Relaxed structures: AgCu5Cl6

A uniaxial stress strained AgCu5Cl6 along [11-20]. Positive strain is tensile. Indices refer to the conventional cell of the ordered crystal (P3m1). The atoms and the rest of the lattice relaxed, so that the only stress is the imposed one.

AgCu5Cl6 (P3m1), -1.5% uniaxial strain along [11-20], relaxed in LDA (VASP):
{"group": "Cm", "cell": {"a": 6.417, "b": 3.619, "c": 19.109, "beta": 90.0}, "sites": [["Ag", "2a", 0.1653, 0.5, 0.5524], ["Cl", "2a", 0.1633, 0.5, 0.3206], ["Cl", "2a", 0.1634, 0.5, 0.6798], ["Cl", "2a", 0.1636, 0.5, 0.0001], ["Cl", "2a", 0.3365, 0, 0.1604], ["Cl", "2a", 0.3365, 0, 0.8399], ["Cl", "2a", 0.3368, 0, 0.4796], ["Cu", "2a", 0.1653, 0.5, 0.2037], ["Cu", "2a", 0.1654, 0.5, 0.8832], ["Cu", "2a", 0.3344, 0, 0.7232], ["Cu", "2a", 0.3347, 0, 0.3636], ["Cu", "2a", 0.3349, 0, 0.0434]]}

AgCu5Cl6 (P3m1), -0.75% uniaxial strain along [11-20], relaxed in LDA (VASP):
{"group": "Cm", "cell": {"a": 6.39, "b": 3.647, "c": 19.073, "beta": 90.01}, "sites": [["Ag", "2a", 0.1657, 0.5, 0.5523], ["Cl", "2a", 0.1651, 0.5, 0.6799], ["Cl", "2a", 0.1651, 0.5, 0.0003], ["Cl", "2a", 0.1651, 0.5, 0.3207], ["Cl", "2a", 0.3348, 0, 0.4797], ["Cl", "2a", 0.3349, 0, 0.8401], ["Cl", "2a", 0.335, 0, 0.1605], ["Cu", "2a", 0.1661, 0.5, 0.883], ["Cu", "2a", 0.1663, 0.5, 0.2036], ["Cu", "2a", 0.3339, 0, 0.723], ["Cu", "2a", 0.334, 0, 0.0433], ["Cu", "2a", 0.3341, 0, 0.3635]]}

AgCu5Cl6 (P3m1), +0.75% uniaxial strain along [11-20], relaxed in LDA (VASP):
{"group": "Cm", "cell": {"a": 6.338, "b": 3.702, "c": 18.999, "beta": 90.0}, "sites": [["Ag", "2a", 0.3323, 0, 0.4479], ["Cl", "2a", 0.1683, 0.5, 0.52], ["Cl", "2a", 0.1684, 0.5, 0.1596], ["Cl", "2a", 0.1685, 0.5, 0.8392], ["Cl", "2a", 0.3316, 0, 0.9994], ["Cl", "2a", 0.3317, 0, 0.3196], ["Cl", "2a", 0.3317, 0, 0.679], ["Cu", "2a", 0.1672, 0.5, 0.2774], ["Cu", "2a", 0.1672, 0.5, 0.9571], ["Cu", "2a", 0.1674, 0.5, 0.6369], ["Cu", "2a", 0.3328, 0, 0.1173], ["Cu", "2a", 0.333, 0, 0.7968]]}

AgCu5Cl6 (P3m1), +1.5% uniaxial strain along [11-20], relaxed in LDA (VASP) (doubtful):
{"group": "Cm", "cell": {"a": 6.311, "b": 3.73, "c": 18.963, "beta": 90.01}, "sites": [["Ag", "2a", 0.3312, 0, 0.448], ["Cl", "2a", 0.1699, 0.5, 0.5198], ["Cl", "2a", 0.17, 0.5, 0.1594], ["Cl", "2a", 0.1703, 0.5, 0.839], ["Cl", "2a", 0.33, 0, 0.9992], ["Cl", "2a", 0.3301, 0, 0.6788], ["Cl", "2a", 0.3302, 0, 0.3194], ["Cu", "2a", 0.1678, 0.5, 0.9572], ["Cu", "2a", 0.1679, 0.5, 0.2776], ["Cu", "2a", 0.1681, 0.5, 0.637], ["Cu", "2a", 0.3322, 0, 0.1175], ["Cu", "2a", 0.3325, 0, 0.797]]}

AgCu5Cl6 (P3m1), +1.5% uniaxial strain along [11-20], other dimensions held, relaxed in LDA (VASP):
{"group": "Cm", "cell": {"a": 6.364, "b": 3.73, "c": 19.035, "beta": 90.0}, "sites": [["Ag", "2a", 0.3319, 0, 0.4482], ["Cl", "2a", 0.1684, 0.5, 0.1594], ["Cl", "2a", 0.1685, 0.5, 0.839], ["Cl", "2a", 0.1686, 0.5, 0.5198], ["Cl", "2a", 0.3314, 0, 0.3195], ["Cl", "2a", 0.3316, 0, 0.9992], ["Cl", "2a", 0.3317, 0, 0.6788], ["Cu", "2a", 0.1675, 0.5, 0.2776], ["Cu", "2a", 0.1678, 0.5, 0.9572], ["Cu", "2a", 0.168, 0.5, 0.637], ["Cu", "2a", 0.3322, 0, 0.1175], ["Cu", "2a", 0.3324, 0, 0.797]]}
